Hexagonal BaIrGa2 from first principles

The starting structure is a calculated one from the Alexandria database (agm003615122).

Our DFT code relaxed the cell in r2SCAN, with our DFT code's soft PAW datasets, plane waves to 500 eV, Gaussian smearing of 0.1 eV. That geometry also served for the hybrid HSE06 (our DFT code). A copy was also relaxed with PBEsol (our DFT code).

Computing times, on virtual CPUs of a shared AMD EPYC server
Method | k-points | One run
r2SCAN (our DFT code) | 10×10×3 | 48 s on 1 CPU
r2SCAN (VASP) | 10×10×3 | not given
PBEsol (our DFT code) | 10×10×3 | 28 s on 1 CPU
r2SCAN+D3(BJ)-ATM+SOC (our DFT code) | 10×10×3 | 44 s on 2 CPUs
HSE06 (our DFT code) | 10×10×3 | 38 s on 8 CPUs
One run is the wall time to compute the 8-atom cell from scratch, at fixed geometry with those k-points, plus any analysis of its bands, orbitals and charges, which differs between methods.

HSE06 tends to make a metal's bands too wide and its moments too large, so a GGA is often nearer to measurement. The density of states is a broadened average over interpolated bands, and can be 20% or more from the value at the Fermi level itself.

Formation energy (eV/atom): r2SCAN gives −0.582, PBEsol gives −0.493
Volume per atom (Å³): r2SCAN gives 23.68, PBEsol gives 22.99
Bulk modulus (GPa): PBEsol gives 73
Density of states at E_F (states/eV per atom): r2SCAN gives 0.71, HSE06 gives 0.58, PBEsol gives 0.81
Shear modulus (GPa): PBEsol gives 28
Debye temperature from elasticity (K): PBEsol gives 213

It has no band gap in r2SCAN, and the states at the Fermi level are mainly Ga p and Ir d. It has none in HSE06 either.

At 0 K, PBEsol finds no imaginary vibration at the zone centre.

The crystal is hexagonal (P63/mmc). Its primitive cell in JSON:
{"lattice_angstrom": [[4.2968, 0.0, 0.0], [-2.1484, 3.7211, 0.0], [0.0, 0.0, 11.8497]], "species": ["Ga", "Ga", "Ga", "Ga", "Ba", "Ba", "Ir", "Ir"], "fractional": [[0.3333, 0.6667, 0.5491], [0.6667, 0.3333, 0.4509], [0.6667, 0.3333, 0.0491], [0.3333, 0.6667, 0.9509], [0.3333, 0.6667, 0.25], [0.6667, 0.3333, 0.75], [0.0, 0.0, 0.0], [0.0, 0.0, 0.5]]}